Relaxed structures: MnIrCl6

Sheets with different numbers of (001) layers were taken from layered MnIrCl6, stacked as in the bulk. Indices refer to the conventional cell of the ordered crystal (C2). Each sheet stands free in vacuum, and its atoms and in-plane lattice relaxed.

MnIrCl6 (C2), spin-polarized, relaxed in rev-vdW-DF2 (VASP):
{"group": "C2", "cell": {"a": 6.068, "b": 10.323, "c": 6.051, "beta": 109.81}, "sites": [["Cl", "4c", 0.2293, 0.8331, 0.2405], ["Cl", "4c", 0.2418, 0.5094, 0.2434], ["Cl", "4c", 0.247, 0.6594, 0.775], ["Ir", "2a", 0, 0.6667, 0], ["Mn", "2a", 0, 0.9972, 0]]}

MnIrCl6 (C2), spin-polarized, relaxed in LDA (SIESTA) (doubtful: the cells may differ in a second way, such as a distortion that only some of them made, so their differences needn't come from the stated change):
{"group": "C2", "cell": {"a": 5.871, "b": 10.188, "c": 5.839, "beta": 109.49}, "sites": [["Cl", "4c", 0.2352, 0.8311, 0.2437], ["Cl", "4c", 0.2437, 0.6622, 0.7571], ["Cl", "4c", 0.2489, 0.5066, 0.2403], ["Ir", "2a", 0, 0.6671, 0], ["Mn", "2a", 0, 0.0006, 0]]}

A sheet of MnIrCl6 (C2), 1 layer, spin-polarized, relaxed in r2SCAN+rVV10 (VASP):
8
Lattice="5.9954 -0.0064 0 -2.9176 5.2376 0 0 0 15.7765" pbc="T T F"
Cl 0.951 1.847 6.477
Cl -1.883 3.58 6.529
Cl 1.112 5.128 6.617
Ir 0.059 3.487 7.888
Mn -2.886 5.219 7.888
Cl -0.864 1.769 9.159
Cl -0.967 5.138 9.247
Cl 1.926 3.503 9.3

A sheet of MnIrCl6 (C2), 1 layer, spin-polarized, relaxed in rev-vdW-DF2 (VASP):
8
Lattice="5.9709 0.0123 0 -2.8894 5.2253 0 0 0 15.7765" pbc="T T F"
Cl 0.962 1.843 6.47
Cl -1.877 3.589 6.524
Cl 1.139 5.137 6.622
Ir 0.069 3.485 7.888
Mn -2.858 5.207 7.888
Cl -0.855 1.747 9.155
Cl 1.938 3.502 9.307
Cl -0.967 5.135 9.252

A sheet of MnIrCl6 (C2), 1 layer, spin-polarized, relaxed in LDA (SIESTA) (doubtful: the cells may differ in a second way, such as a distortion that only some of them made, so their differences needn't come from the stated change):
8
Lattice="5.82 0.015 0 -2.8137 5.0947 0 0 0 15.7765" pbc="T T F"
Cl 0.961 1.785 6.484
Cl -1.847 3.477 6.533
Cl 1.107 5.036 6.624
Ir 0.067 3.4 7.888
Mn -2.786 5.078 7.888
Cl -0.858 1.696 9.152
Cl -0.93 5.035 9.244
Cl 1.913 3.403 9.292

A sheet of MnIrCl6 (C2), 2 layers, spin-polarized, relaxed in r2SCAN+rVV10 (VASP):
16
Lattice="6.0002 -0.0106 0 -2.9235 5.2398 0 0 0 21.4751" pbc="T T F"
Cl 0.938 1.832 6.442
Cl -1.906 3.586 6.544
Cl 1.078 5.113 6.586
Mn 0.04 0.005 7.868
Ir 0.049 3.478 7.871
Cl -0.873 1.748 9.143
Cl 1.93 3.487 9.24
Cl -0.948 5.115 9.27
Cl 5.928 0.073 12.235
Cl 3.107 1.798 12.205
Cl 0.086 3.378 12.332
Ir 5.022 1.721 13.604
Mn 2.053 3.426 13.607
Cl 4.092 0.027 14.889
Cl 3.978 3.378 14.931
Cl 0.892 1.754 15.033

A sheet of MnIrCl6 (C2), 2 layers, spin-polarized, relaxed in rev-vdW-DF2 (VASP):
16
Lattice="5.9745 0.0058 0 -2.8967 5.2253 0 0 0 21.4751" pbc="T T F"
Cl 0.946 1.826 6.427
Cl -1.901 3.591 6.522
Cl 1.105 5.119 6.581
Mn 0.039 0 7.858
Ir 0.056 3.473 7.859
Cl -0.866 1.725 9.13
Cl 1.941 3.482 9.239
Cl -0.953 5.11 9.259
Cl 5.912 0.084 12.236
Cl 3.084 1.822 12.216
Cl 0.11 3.384 12.345
Ir 5.005 1.735 13.616
Mn 2.058 3.431 13.617
Cl 4.075 0.018 14.894
Cl 0.902 1.751 15.048
Cl 3.951 3.389 14.954

A sheet of MnIrCl6 (C2), 2 layers, spin-polarized, relaxed in LDA (SIESTA) (doubtful: the cells may differ in a second way, such as a distortion that only some of them made, so their differences needn't come from the stated change):
16
Lattice="5.8686 -0.0494 0 -2.8936 5.1059 0 0 0 21.4751" pbc="T T F"
Cl 0.924 1.725 6.653
Cl -1.875 3.471 6.666
Cl 1.026 5.018 6.662
Mn 0.01 0.016 7.991
Ir 0.03 3.399 8.004
Cl -0.883 1.721 9.332
Cl 1.943 3.423 9.316
Cl -0.945 5.029 9.35
Cl 2.985 1.683 12.125
Cl 0.038 3.285 12.143
Cl 2.897 5.045 12.16
Ir 4.883 1.623 13.471
Mn 1.962 3.333 13.484
Cl 0.912 1.704 14.822
Cl 3.895 3.253 14.809
Cl 1.057 5.072 14.813
